Relaxed structures: CuAlO2

Biaxial strain was applied to CuAlO2 in the (001) plane. Positive strain is tensile. Indices refer to the conventional cell of the ordered crystal (I-42d). The atoms and the rest of the lattice relaxed, so that the only stress is the imposed one.

CuAlO2 (I-42d), unstable to distortion according to a learned potential, relaxed in PBEsol (VASP):
{"group": "I-42d", "cell": {"a": 4.514, "c": 8.524}, "sites": [["Al", "4b", 0, 0, 0.5], ["Cu", "4a", 0, 0, 0], ["O", "8d", 0.1904, 0.25, 0.625]]}

CuAlO2 (I-42d), +0.8% biaxial strain in the (001) plane, relaxed in PBEsol (VASP):
{"group": "I-42d", "cell": {"a": 4.55, "c": 8.436}, "sites": [["Al", "4b", 0, 0, 0.5], ["Cu", "4a", 0, 0, 0], ["O", "8d", 0.1899, 0.25, 0.625]]}

CuAlO2 (I-42d), +1.6% biaxial strain in the (001) plane, relaxed in PBEsol (VASP):
{"group": "I-42d", "cell": {"a": 4.586, "c": 8.346}, "sites": [["Al", "4b", 0, 0, 0.5], ["Cu", "4a", 0, 0, 0], ["O", "8d", 0.1894, 0.25, 0.625]]}

CuAlO2 (I-42d), +2.4% biaxial strain in the (001) plane, relaxed in PBEsol (VASP):
{"group": "I-42d", "cell": {"a": 4.622, "c": 8.256}, "sites": [["Al", "4b", 0, 0, 0.5], ["Cu", "4a", 0, 0, 0], ["O", "8d", 0.1888, 0.25, 0.625]]}

CuAlO2 (I-42d), +2.4% biaxial strain in the (001) plane, other dimensions held, relaxed in PBEsol (VASP):
{"group": "I-42d", "cell": {"a": 4.622, "c": 8.524}, "sites": [["Al", "4b", 0, 0, 0.5], ["Cu", "4a", 0, 0, 0], ["O", "8d", 0.186, 0.25, 0.625]]}
